Relaxed structures: YScCu2Ga2

In YScCu2Ga2, one Ga atom in 12 was replaced by Al, In or Pb. All runs used one cell of 36 atoms, in which the atoms and the lattice relaxed.

Al substituting for Ga in YScCu2Ga2 (P-3m1), 1 in 12, relaxed in r2SCAN:
{"group": "P31m", "cell": {"a": 7.382, "c": 13.599}, "sites": [["Al", "1a", 0, 0, 0.3554], ["Cu", "1a", 0, 0, 0.1484], ["Cu", "1a", 0, 0, 0.6465], ["Cu", "2b", "1/3", "2/3", 0.1465], ["Cu", "2b", "1/3", "2/3", 0.6478], ["Cu", "3c", 0, 0.6668, 0.8526], ["Cu", "3c", 0, 0.6681, 0.3528], ["Ga", "1a", 0, 0, 0.8574], ["Ga", "2b", "1/3", "2/3", 0.3578], ["Ga", "2b", "1/3", "2/3", 0.8578], ["Ga", "3c", 0, 0.6675, 0.6429], ["Ga", "3c", 0, 0.6685, 0.1427], ["Sc", "3c", 0, 0.3336, 0.7502], ["Sc", "3c", 0, 0.3369, 0.2491], ["Y", "3c", 0, 0.3342, 0.9999], ["Y", "3c", 0, 0.3369, 0.5006]]}

Al substituting for Ga in YScCu2Ga2 (P-3m1), 1 in 12, relaxed in PBEsol:
{"group": "P31m", "cell": {"a": 7.34, "c": 13.421}, "sites": [["Al", "1a", 0, 0, 0.6429], ["Cu", "1a", 0, 0, 0.3554], ["Cu", "1a", 0, 0, 0.8537], ["Cu", "2b", "1/3", "2/3", 0.3534], ["Cu", "2b", "1/3", "2/3", 0.8549], ["Cu", "3c", 0, 0.3323, 0.6459], ["Cu", "3c", 0, 0.3332, 0.146], ["Ga", "1a", 0, 0, 0.1416], ["Ga", "2b", "1/3", "2/3", 0.1415], ["Ga", "2b", "1/3", "2/3", 0.6416], ["Ga", "3c", 0, 0.3317, 0.858], ["Ga", "3c", 0, 0.3325, 0.3578], ["Sc", "3c", 0, 0.6633, 0.751], ["Sc", "3c", 0, 0.6664, 0.2498], ["Y", "3c", 0, 0.6626, 0.4993], ["Y", "3c", 0, 0.6656, 0.0001]]}

In substituting for Ga in YScCu2Ga2 (P-3m1), 1 in 12, relaxed in r2SCAN:
{"group": "P31m", "cell": {"a": 7.41, "c": 13.623}, "sites": [["Cu", "1a", 0, 0, 0.3539], ["Cu", "1a", 0, 0, 0.8567], ["Cu", "2b", "1/3", "2/3", 0.3511], ["Cu", "2b", "1/3", "2/3", 0.8549], ["Cu", "3c", 0, 0.333, 0.1475], ["Cu", "3c", 0, 0.3444, 0.6502], ["Ga", "1a", 0, 0, 0.1417], ["Ga", "2b", "1/3", "2/3", 0.1421], ["Ga", "2b", "1/3", "2/3", 0.6429], ["Ga", "3c", 0, 0.3314, 0.3556], ["Ga", "3c", 0, 0.3322, 0.8577], ["In", "1a", 0, 0, 0.6347], ["Sc", "3c", 0, 0.6636, 0.7526], ["Sc", "3c", 0, 0.6665, 0.2491], ["Y", "3c", 0, 0.655, 0.4974], ["Y", "3c", 0, 0.6656, 0.0003]]}

In substituting for Ga in YScCu2Ga2 (P-3m1), 1 in 12, relaxed in PBEsol:
{"group": "P31m", "cell": {"a": 7.367, "c": 13.439}, "sites": [["Cu", "1a", 0, 0, 0.3564], ["Cu", "1a", 0, 0, 0.8583], ["Cu", "2b", "1/3", "2/3", 0.3523], ["Cu", "2b", "1/3", "2/3", 0.8563], ["Cu", "3c", 0, 0.333, 0.146], ["Cu", "3c", 0, 0.3443, 0.649], ["Ga", "1a", 0, 0, 0.1408], ["Ga", "2b", "1/3", "2/3", 0.1414], ["Ga", "2b", "1/3", "2/3", 0.6425], ["Ga", "3c", 0, 0.3312, 0.3562], ["Ga", "3c", 0, 0.3325, 0.8584], ["In", "1a", 0, 0, 0.6327], ["Sc", "3c", 0, 0.6642, 0.7525], ["Sc", "3c", 0, 0.6665, 0.2491], ["Y", "3c", 0, 0.6544, 0.4974], ["Y", "3c", 0, 0.6656, 0.0003]]}

Pb substituting for Ga in YScCu2Ga2 (P-3m1), 1 in 12, relaxed in r2SCAN:
{"group": "P31m", "cell": {"a": 7.414, "c": 13.66}, "sites": [["Cu", "1a", 0, 0, 0.354], ["Cu", "1a", 0, 0, 0.8596], ["Cu", "2b", "1/3", "2/3", 0.3507], ["Cu", "2b", "1/3", "2/3", 0.8572], ["Cu", "3c", 0, 0.333, 0.1468], ["Cu", "3c", 0, 0.3489, 0.6539], ["Ga", "1a", 0, 0, 0.1407], ["Ga", "2b", "1/3", "2/3", 0.1419], ["Ga", "2b", "1/3", "2/3", 0.6424], ["Ga", "3c", 0, 0.3313, 0.3544], ["Ga", "3c", 0, 0.334, 0.8587], ["Pb", "1a", 0, 0, 0.6254], ["Sc", "3c", 0, 0.6651, 0.754], ["Sc", "3c", 0, 0.6668, 0.2483], ["Y", "3c", 0, 0.6514, 0.4955], ["Y", "3c", 0, 0.6662, 0.0004]]}

Pb substituting for Ga in YScCu2Ga2 (P-3m1), 1 in 12, relaxed in PBEsol:
{"group": "P31m", "cell": {"a": 7.371, "c": 13.478}, "sites": [["Cu", "1a", 0, 0, 0.3568], ["Cu", "1a", 0, 0, 0.8611], ["Cu", "2b", "1/3", "2/3", 0.3516], ["Cu", "2b", "1/3", "2/3", 0.8582], ["Cu", "3c", 0, 0.3329, 0.1457], ["Cu", "3c", 0, 0.3483, 0.6529], ["Ga", "1a", 0, 0, 0.1399], ["Ga", "2b", "1/3", "2/3", 0.1412], ["Ga", "2b", "1/3", "2/3", 0.6422], ["Ga", "3c", 0, 0.3309, 0.3549], ["Ga", "3c", 0, 0.3339, 0.8592], ["Pb", "1a", 0, 0, 0.6231], ["Sc", "3c", 0, 0.6655, 0.7538], ["Sc", "3c", 0, 0.6668, 0.2484], ["Y", "3c", 0, 0.65, 0.4957], ["Y", "3c", 0, 0.6662, 0.0004]]}
